CdV2O6 (Amm2)

CdV2O6 was derived from ZnV2O6 (Amm2) by replacing Zn by Cd.

How was it computed?
Structure relaxed by HSE06 in the program VASP. Also run on that structure: PBEsol+SOC (VASP). Relaxed separately: r2SCAN (VASP).

Computing times, on virtual CPUs of a shared Intel Xeon server
Method | k-points | One run
HSE06 (VASP) | 3×3×3 | 6.4 min on 8 CPUs
r2SCAN (VASP) | 5×5×5 | 6.4 min on 2 CPUs
PBEsol+SOC (VASP) | 5×5×5 | 10 min on 2 CPUs
OFR2 (VASP) | 5×5×5 | 3.8 min on 2 CPUs
B3PW91 (VASP) | 3×3×3 | 3 min on 8 CPUs
One run is the wall time to compute the 9-atom cell from scratch, at fixed geometry with those k-points, plus any analysis of its bands, orbitals and charges, which differs between methods. Semilocal runs correct the energies, forces and stresses of HSE06 (VASP) for a coarse k-mesh, and a single run's time leaves them out.

The HSE06 k-mesh is coarse, which can put its gap about 0.05 eV off.

What does the calculation predict?
Band gap (eV): HSE06 gives 3.41, r2SCAN gives 2.06, PBEsol+SOC gives 1.63
Formation energy (eV/atom): HSE06 gives −2.130, r2SCAN gives −2.216
Volume per atom (Å³): HSE06 gives 17.24, r2SCAN gives 17.22
Harmonic-mean electron mass (m_e): r2SCAN gives 1.608

In HSE06 the gap is nearly direct; the conduction edge is mainly V d.

What has been measured?
A sample of this composition has been made, with a cell that fits C2/m (quoted by Bouloux et al., 1969).

What is known of its stability?
At 0 K, PBEsol in the program GPAW finds no imaginary vibration at the zone centre.

Where are the atoms?
data_CdV2O6
_symmetry_space_group_name_H-M 'Amm2'
_symmetry_Int_Tables_number 38
_cell_length_a 5.173
_cell_length_b 5.888
_cell_length_c 10.188
_cell_angle_alpha 90
_cell_angle_beta 90
_cell_angle_gamma 90
loop_
_atom_site_label
_atom_site_fract_x
_atom_site_fract_y
_atom_site_fract_z
O1 0 0 0.7864
O2 0.5 0 0.3588
O3 0.2444 0.2971 0.0682
V1 0 0 0.6272
V2 0.5 0 0.5127
Cd1 0 0 0.0011

V has 5 O at 1.57 to 1.87 Å; Cd has 5 O at 2.19 to 2.26 Å.